Relaxed structures: Ti4S5Te3

A uniaxial stress strained Ti4S5Te3 along [11-20]. Positive strain is tensile. Indices refer to the conventional cell of the ordered crystal (P3m1). The atoms and the rest of the lattice relaxed, so that the only stress is the imposed one.

Ti4S5Te3 (P3m1), relaxed in r2SCAN+D3(BJ)-ATM (our DFT code):
{"group": "P3m1", "cell": {"a": 3.528, "c": 25.096}, "sites": [["S", "1a", 0, 0, 0.274], ["S", "1a", 0, 0, 0.5033], ["S", "1a", 0, 0, 0.7332], ["S", "1b", "1/3", "2/3", 0.6115], ["S", "1c", "2/3", "1/3", 0.3824], ["Te", "1a", 0, 0, 0.0007], ["Te", "1b", "1/3", "2/3", 0.1455], ["Te", "1c", "2/3", "1/3", 0.8578], ["Ti", "1b", "1/3", "2/3", 0.3288], ["Ti", "1b", "1/3", "2/3", 0.7824], ["Ti", "1c", "2/3", "1/3", 0.0733], ["Ti", "1c", "2/3", "1/3", 0.5573]]}

Ti4S5Te3 (P3m1), relaxed in HSE06+D3(BJ) (our DFT code):
{"group": "P3m1", "cell": {"a": 3.46, "c": 23.921}, "sites": [["S", "1a", 0, 0, 0.2697], ["S", "1a", 0, 0, 0.5012], ["S", "1a", 0, 0, 0.7327], ["S", "1b", "1/3", "2/3", 0.6152], ["S", "1c", "2/3", "1/3", 0.384], ["Te", "1a", 0, 0, 0.9955], ["Te", "1b", "1/3", "2/3", 0.1467], ["Te", "1c", "2/3", "1/3", 0.8631], ["Ti", "1b", "1/3", "2/3", 0.3275], ["Ti", "1b", "1/3", "2/3", 0.7851], ["Ti", "1c", "2/3", "1/3", 0.0712], ["Ti", "1c", "2/3", "1/3", 0.5582]]}

Ti4S5Te3 (P3m1), relaxed in LDA (SIESTA):
{"group": "P3m1", "cell": {"a": 3.445, "c": 23.986}, "sites": [["S", "1a", 0, 0, 0.2707], ["S", "1a", 0, 0, 0.499], ["S", "1a", 0, 0, 0.7289], ["S", "1b", "1/3", "2/3", 0.6136], ["S", "1c", "2/3", "1/3", 0.3857], ["Te", "1a", 0, 0, 0.9974], ["Te", "1b", "1/3", "2/3", 0.1512], ["Te", "1c", "2/3", "1/3", 0.8616], ["Ti", "1b", "1/3", "2/3", 0.3292], ["Ti", "1b", "1/3", "2/3", 0.7817], ["Ti", "1c", "2/3", "1/3", 0.0746], ["Ti", "1c", "2/3", "1/3", 0.5564]]}

Ti4S5Te3 (P3m1), -1.2% uniaxial strain along [11-20], relaxed in r2SCAN+D3(BJ) (our DFT code):
{"group": "Cm", "cell": {"a": 6.121, "b": 3.48, "c": 24.964, "beta": 90.02}, "sites": [["S", "2a", 0.0015, 0, 0.5027], ["S", "2a", 0.1669, 0.5, 0.612], ["S", "2a", 0.3322, 0, 0.383], ["S", "2a", 0.4971, 0.5, 0.7324], ["S", "2a", 0.4972, 0.5, 0.2734], ["Te", "2a", 0.0038, 0, 0], ["Te", "2a", 0.1683, 0.5, 0.1462], ["Te", "2a", 0.3333, 0, 0.8584], ["Ti", "2a", 0.1642, 0.5, 0.3289], ["Ti", "2a", 0.1656, 0.5, 0.7824], ["Ti", "2a", 0.3341, 0, 0.5573], ["Ti", "2a", 0.3359, 0, 0.0733]]}

Ti4S5Te3 (P3m1), -1.2% uniaxial strain along [11-20], relaxed in rVV10 (our DFT code):
{"group": "Cm", "cell": {"a": 6.196, "b": 3.52, "c": 25.108, "beta": 90.03}, "sites": [["S", "2a", 0.0013, 0, 0.502], ["S", "2a", 0.1669, 0.5, 0.612], ["S", "2a", 0.3329, 0, 0.3839], ["S", "2a", 0.4974, 0.5, 0.731], ["S", "2a", 0.498, 0.5, 0.2736], ["Te", "2a", 0.0029, 0, 0.9998], ["Te", "2a", 0.1676, 0.5, 0.148], ["Te", "2a", 0.3334, 0, 0.8583], ["Ti", "2a", 0.1645, 0.5, 0.3296], ["Ti", "2a", 0.1662, 0.5, 0.7809], ["Ti", "2a", 0.3335, 0, 0.5569], ["Ti", "2a", 0.3353, 0, 0.0741]]}

Ti4S5Te3 (P3m1), -1.2% uniaxial strain along [11-20], relaxed in r2SCAN+D3(BJ)-ATM (our DFT code):
{"group": "Cm", "cell": {"a": 6.132, "b": 3.486, "c": 25.157, "beta": 90.03}, "sites": [["S", "2a", 0.0015, 0, 0.5031], ["S", "2a", 0.167, 0.5, 0.6115], ["S", "2a", 0.332, 0, 0.3825], ["S", "2a", 0.497, 0.5, 0.2738], ["S", "2a", 0.4971, 0.5, 0.7329], ["Te", "2a", 0.0039, 0, 0.0007], ["Te", "2a", 0.1684, 0.5, 0.1457], ["Te", "2a", 0.3332, 0, 0.8579], ["Ti", "2a", 0.1642, 0.5, 0.3288], ["Ti", "2a", 0.1655, 0.5, 0.7824], ["Ti", "2a", 0.3341, 0, 0.5572], ["Ti", "2a", 0.3361, 0, 0.0734]]}

Ti4S5Te3 (P3m1), -1.2% uniaxial strain along [11-20], relaxed in HSE06+D3(BJ) (our DFT code):
{"group": "Cm", "cell": {"a": 6.017, "b": 3.418, "c": 23.962, "beta": 90.05}, "sites": [["S", "2a", 0.002, 0, 0.5009], ["S", "2a", 0.1673, 0.5, 0.6153], ["S", "2a", 0.3319, 0, 0.3841], ["S", "2a", 0.4962, 0.5, 0.2695], ["S", "2a", 0.4969, 0.5, 0.7323], ["Te", "2a", 0.0043, 0, 0.9956], ["Te", "2a", 0.1684, 0.5, 0.147], ["Te", "2a", 0.3341, 0, 0.8633], ["Ti", "2a", 0.1635, 0.5, 0.3275], ["Ti", "2a", 0.1657, 0.5, 0.7851], ["Ti", "2a", 0.3339, 0, 0.5581], ["Ti", "2a", 0.3359, 0, 0.0713]]}

Ti4S5Te3 (P3m1), -1.2% uniaxial strain along [11-20], relaxed in LDA (SIESTA):
{"group": "Cm", "cell": {"a": 6.001, "b": 3.404, "c": 24.041, "beta": 90.0}, "sites": [["S", "2a", 0.0002, 0, 0.5012], ["S", "2a", 0.1647, 0.5, 0.3863], ["S", "2a", 0.3328, 0, 0.6142], ["S", "2a", 0.4972, 0.5, 0.2713], ["S", "2a", 0.4972, 0.5, 0.7294], ["Te", "2a", 0.005, 0, 0.0026], ["Te", "2a", 0.169, 0.5, 0.8485], ["Te", "2a", 0.3335, 0, 0.1384], ["Ti", "2a", 0.1646, 0.5, 0.6707], ["Ti", "2a", 0.1663, 0.5, 0.2183], ["Ti", "2a", 0.3325, 0, 0.4437], ["Ti", "2a", 0.337, 0, 0.9253]]}

Ti4S5Te3 (P3m1), +1.2% uniaxial strain along [11-20], relaxed in r2SCAN+D3(BJ) (our DFT code):
{"group": "Cm", "cell": {"a": 6.081, "b": 3.564, "c": 24.835, "beta": 90.05}, "sites": [["S", "2a", 0.0013, 0, 0.503], ["S", "2a", 0.165, 0.5, 0.3828], ["S", "2a", 0.3336, 0, 0.6119], ["S", "2a", 0.4965, 0.5, 0.2737], ["S", "2a", 0.4971, 0.5, 0.7328], ["Te", "2a", 0.0045, 0, 0.0001], ["Te", "2a", 0.1665, 0.5, 0.8582], ["Te", "2a", 0.3358, 0, 0.1459], ["Ti", "2a", 0.1675, 0.5, 0.5574], ["Ti", "2a", 0.1702, 0.5, 0.0731], ["Ti", "2a", 0.3298, 0, 0.329], ["Ti", "2a", 0.3323, 0, 0.7822]]}

Ti4S5Te3 (P3m1), +1.2% uniaxial strain along [11-20], relaxed in rVV10 (our DFT code):
{"group": "Cm", "cell": {"a": 6.15, "b": 3.606, "c": 24.963, "beta": 90.07}, "sites": [["S", "2a", 0.0013, 0, 0.5023], ["S", "2a", 0.1641, 0.5, 0.3837], ["S", "2a", 0.3339, 0, 0.6119], ["S", "2a", 0.4955, 0.5, 0.2738], ["S", "2a", 0.4961, 0.5, 0.7314], ["Te", "2a", 0.0059, 0, 0.9997], ["Te", "2a", 0.1657, 0.5, 0.8581], ["Te", "2a", 0.3376, 0, 0.1476], ["Ti", "2a", 0.1674, 0.5, 0.557], ["Ti", "2a", 0.1718, 0.5, 0.0739], ["Ti", "2a", 0.3289, 0, 0.3297], ["Ti", "2a", 0.3316, 0, 0.7808]]}

Ti4S5Te3 (P3m1), +1.2% uniaxial strain along [11-20], relaxed in r2SCAN+D3(BJ)-ATM (our DFT code):
{"group": "Cm", "cell": {"a": 6.091, "b": 3.57, "c": 25.028, "beta": 90.03}, "sites": [["S", "2a", 0.0015, 0, 0.5034], ["S", "2a", 0.165, 0.5, 0.3823], ["S", "2a", 0.3337, 0, 0.6114], ["S", "2a", 0.4967, 0.5, 0.2741], ["S", "2a", 0.4973, 0.5, 0.7333], ["Te", "2a", 0.004, 0, 0.0008], ["Te", "2a", 0.1665, 0.5, 0.8577], ["Te", "2a", 0.3352, 0, 0.1454], ["Ti", "2a", 0.1675, 0.5, 0.5573], ["Ti", "2a", 0.1696, 0.5, 0.0733], ["Ti", "2a", 0.3305, 0, 0.3289], ["Ti", "2a", 0.3325, 0, 0.7822]]}

Ti4S5Te3 (P3m1), +1.2% uniaxial strain along [11-20], relaxed in HSE06+D3(BJ) (our DFT code):
{"group": "Cm", "cell": {"a": 5.97, "b": 3.501, "c": 23.865, "beta": 90.03}, "sites": [["S", "2a", 0.0024, 0, 0.5013], ["S", "2a", 0.1652, 0.5, 0.3838], ["S", "2a", 0.3342, 0, 0.6151], ["S", "2a", 0.4964, 0.5, 0.2698], ["S", "2a", 0.4971, 0.5, 0.7328], ["Te", "2a", 0.0036, 0, 0.9956], ["Te", "2a", 0.1664, 0.5, 0.8631], ["Te", "2a", 0.3346, 0, 0.1466], ["Ti", "2a", 0.1683, 0.5, 0.5582], ["Ti", "2a", 0.1691, 0.5, 0.0712], ["Ti", "2a", 0.3303, 0, 0.3275], ["Ti", "2a", 0.3324, 0, 0.785]]}

Ti4S5Te3 (P3m1), +1.2% uniaxial strain along [11-20], relaxed in LDA (SIESTA):
{"group": "Cm", "cell": {"a": 5.941, "b": 3.487, "c": 23.928, "beta": 90.01}, "sites": [["S", "2a", 0.0011, 0, 0.5008], ["S", "2a", 0.1653, 0.5, 0.6145], ["S", "2a", 0.3324, 0, 0.3863], ["S", "2a", 0.4966, 0.5, 0.7293], ["S", "2a", 0.4977, 0.5, 0.2708], ["Te", "2a", 0.0043, 0, 0.0027], ["Te", "2a", 0.1671, 0.5, 0.1384], ["Te", "2a", 0.3348, 0, 0.849], ["Ti", "2a", 0.167, 0.5, 0.4435], ["Ti", "2a", 0.1696, 0.5, 0.9256], ["Ti", "2a", 0.3305, 0, 0.6708], ["Ti", "2a", 0.3334, 0, 0.2183]]}

Ti4S5Te3 (P3m1), +2.4% uniaxial strain along [11-20], relaxed in r2SCAN+D3(BJ) (our DFT code):
{"group": "Cm", "cell": {"a": 6.064, "b": 3.607, "c": 24.769, "beta": 90.07}, "sites": [["S", "2a", 0.0033, 0, 0.5032], ["S", "2a", 0.1627, 0.5, 0.3827], ["S", "2a", 0.3344, 0, 0.6118], ["S", "2a", 0.4926, 0.5, 0.2739], ["S", "2a", 0.4944, 0.5, 0.733], ["Te", "2a", 0.0087, 0, 0.0001], ["Te", "2a", 0.1663, 0.5, 0.858], ["Te", "2a", 0.3376, 0, 0.1457], ["Ti", "2a", 0.1682, 0.5, 0.5574], ["Ti", "2a", 0.1732, 0.5, 0.0731], ["Ti", "2a", 0.3271, 0, 0.329], ["Ti", "2a", 0.3315, 0, 0.7821]]}

Ti4S5Te3 (P3m1), +2.4% uniaxial strain along [11-20], relaxed in rVV10 (our DFT code):
{"group": "Cm", "cell": {"a": 6.131, "b": 3.649, "c": 24.888, "beta": 90.13}, "sites": [["S", "2a", 0.0029, 0, 0.5024], ["S", "2a", 0.1622, 0.5, 0.3836], ["S", "2a", 0.3348, 0, 0.6119], ["S", "2a", 0.4919, 0.5, 0.274], ["S", "2a", 0.4932, 0.5, 0.7316], ["Te", "2a", 0.0102, 0, 0.9997], ["Te", "2a", 0.1654, 0.5, 0.8581], ["Te", "2a", 0.3398, 0, 0.1475], ["Ti", "2a", 0.1682, 0.5, 0.557], ["Ti", "2a", 0.175, 0.5, 0.0739], ["Ti", "2a", 0.3253, 0, 0.3297], ["Ti", "2a", 0.331, 0, 0.7806]]}

Ti4S5Te3 (P3m1), +2.4% uniaxial strain along [11-20], relaxed in r2SCAN+D3(BJ)-ATM (our DFT code):
{"group": "Cm", "cell": {"a": 6.074, "b": 3.613, "c": 24.959, "beta": 90.06}, "sites": [["S", "2a", 0.0032, 0, 0.5036], ["S", "2a", 0.1629, 0.5, 0.3822], ["S", "2a", 0.3343, 0, 0.6113], ["S", "2a", 0.493, 0.5, 0.2743], ["S", "2a", 0.4947, 0.5, 0.7334], ["Te", "2a", 0.0082, 0, 0.0008], ["Te", "2a", 0.1663, 0.5, 0.8575], ["Te", "2a", 0.3371, 0, 0.1453], ["Ti", "2a", 0.1686, 0.5, 0.5573], ["Ti", "2a", 0.1727, 0.5, 0.0732], ["Ti", "2a", 0.3272, 0, 0.3289], ["Ti", "2a", 0.3318, 0, 0.7821]]}

Ti4S5Te3 (P3m1), +2.4% uniaxial strain along [11-20], relaxed in HSE06+D3(BJ) (our DFT code):
{"group": "Cm", "cell": {"a": 5.954, "b": 3.543, "c": 23.811, "beta": 90.1}, "sites": [["S", "2a", 0.0043, 0, 0.5015], ["S", "2a", 0.1645, 0.5, 0.3837], ["S", "2a", 0.3352, 0, 0.615], ["S", "2a", 0.4936, 0.5, 0.2699], ["S", "2a", 0.4936, 0.5, 0.7329], ["Te", "2a", 0.0068, 0, 0.9957], ["Te", "2a", 0.1661, 0.5, 0.8629], ["Te", "2a", 0.3359, 0, 0.1465], ["Ti", "2a", 0.1698, 0.5, 0.5582], ["Ti", "2a", 0.1713, 0.5, 0.0712], ["Ti", "2a", 0.3282, 0, 0.3275], ["Ti", "2a", 0.3307, 0, 0.7848]]}

Ti4S5Te3 (P3m1), +2.4% uniaxial strain along [11-20], relaxed in LDA (SIESTA):
{"group": "Cm", "cell": {"a": 5.916, "b": 3.528, "c": 23.863, "beta": 90.07}, "sites": [["S", "2a", 0.0025, 0, 0.4994], ["S", "2a", 0.1663, 0.5, 0.3854], ["S", "2a", 0.3323, 0, 0.6137], ["S", "2a", 0.4923, 0.5, 0.7294], ["S", "2a", 0.4949, 0.5, 0.2708], ["Te", "2a", 0.0087, 0, 0.9971], ["Te", "2a", 0.1651, 0.5, 0.8616], ["Te", "2a", 0.3369, 0, 0.1509], ["Ti", "2a", 0.1678, 0.5, 0.5566], ["Ti", "2a", 0.1727, 0.5, 0.0743], ["Ti", "2a", 0.3297, 0, 0.3292], ["Ti", "2a", 0.3308, 0, 0.7816]]}

Ti4S5Te3 (P3m1), +2.4% uniaxial strain along [11-20], other dimensions held, relaxed in r2SCAN+D3(BJ) (our DFT code):
{"group": "Cm", "cell": {"a": 6.101, "b": 3.607, "c": 24.9, "beta": 90.0}, "sites": [["S", "2a", 0.0021, 0, 0.5036], ["S", "2a", 0.164, 0.5, 0.3822], ["S", "2a", 0.3333, 0, 0.6114], ["S", "2a", 0.4952, 0.5, 0.2743], ["S", "2a", 0.4962, 0.5, 0.7335], ["Te", "2a", 0.0066, 0, 0.0006], ["Te", "2a", 0.1665, 0.5, 0.8576], ["Te", "2a", 0.3358, 0, 0.1452], ["Ti", "2a", 0.1679, 0.5, 0.5574], ["Ti", "2a", 0.1712, 0.5, 0.0731], ["Ti", "2a", 0.3291, 0, 0.3289], ["Ti", "2a", 0.3322, 0, 0.7822]]}

Ti4S5Te3 (P3m1), +2.4% uniaxial strain along [11-20], other dimensions held, relaxed in rVV10 (our DFT code):
{"group": "Cm", "cell": {"a": 6.171, "b": 3.649, "c": 25.037, "beta": 90.0}, "sites": [["S", "2a", 0.0018, 0, 0.5029], ["S", "2a", 0.1642, 0.5, 0.383], ["S", "2a", 0.3334, 0, 0.6114], ["S", "2a", 0.4957, 0.5, 0.2743], ["S", "2a", 0.4964, 0.5, 0.7322], ["Te", "2a", 0.0067, 0, 0.0003], ["Te", "2a", 0.1665, 0.5, 0.8576], ["Te", "2a", 0.3362, 0, 0.147], ["Ti", "2a", 0.1666, 0.5, 0.557], ["Ti", "2a", 0.1715, 0.5, 0.0739], ["Ti", "2a", 0.328, 0, 0.3296], ["Ti", "2a", 0.3327, 0, 0.7807]]}

Ti4S5Te3 (P3m1), +2.4% uniaxial strain along [11-20], other dimensions held, relaxed in r2SCAN+D3(BJ)-ATM (our DFT code):
{"group": "Cm", "cell": {"a": 6.11, "b": 3.613, "c": 25.093, "beta": 90.0}, "sites": [["S", "2a", 0.0022, 0, 0.5041], ["S", "2a", 0.164, 0.5, 0.3816], ["S", "2a", 0.3336, 0, 0.6109], ["S", "2a", 0.4952, 0.5, 0.2746], ["S", "2a", 0.4962, 0.5, 0.734], ["Te", "2a", 0.0064, 0, 0.0013], ["Te", "2a", 0.1663, 0.5, 0.8571], ["Te", "2a", 0.3357, 0, 0.1448], ["Ti", "2a", 0.168, 0.5, 0.5574], ["Ti", "2a", 0.1711, 0.5, 0.0732], ["Ti", "2a", 0.3291, 0, 0.3288], ["Ti", "2a", 0.3322, 0, 0.7822]]}

Ti4S5Te3 (P3m1), +2.4% uniaxial strain along [11-20], other dimensions held, relaxed in HSE06+D3(BJ) (our DFT code):
{"group": "Cm", "cell": {"a": 5.992, "b": 3.543, "c": 23.919, "beta": 90.0}, "sites": [["S", "2a", 0.003, 0, 0.502], ["S", "2a", 0.1639, 0.5, 0.3831], ["S", "2a", 0.3339, 0, 0.6148], ["S", "2a", 0.4946, 0.5, 0.2701], ["S", "2a", 0.496, 0.5, 0.7335], ["Te", "2a", 0.0061, 0, 0.9961], ["Te", "2a", 0.1667, 0.5, 0.8626], ["Te", "2a", 0.3351, 0, 0.146], ["Ti", "2a", 0.1691, 0.5, 0.5584], ["Ti", "2a", 0.1706, 0.5, 0.0712], ["Ti", "2a", 0.329, 0, 0.3273], ["Ti", "2a", 0.332, 0, 0.785]]}

Ti4S5Te3 (P3m1), +2.4% uniaxial strain along [11-20], other dimensions held, relaxed in LDA (SIESTA):
{"group": "Cm", "cell": {"a": 5.967, "b": 3.528, "c": 23.984, "beta": 90.0}, "sites": [["S", "2a", 0.0014, 0, 0.4998], ["S", "2a", 0.1654, 0.5, 0.3846], ["S", "2a", 0.3321, 0, 0.6132], ["S", "2a", 0.4956, 0.5, 0.7303], ["S", "2a", 0.4959, 0.5, 0.271], ["Te", "2a", 0.0068, 0, 0.9978], ["Te", "2a", 0.1663, 0.5, 0.8613], ["Te", "2a", 0.3359, 0, 0.1503], ["Ti", "2a", 0.1668, 0.5, 0.5565], ["Ti", "2a", 0.1713, 0.5, 0.0743], ["Ti", "2a", 0.3299, 0, 0.3289], ["Ti", "2a", 0.3325, 0, 0.7819]]}
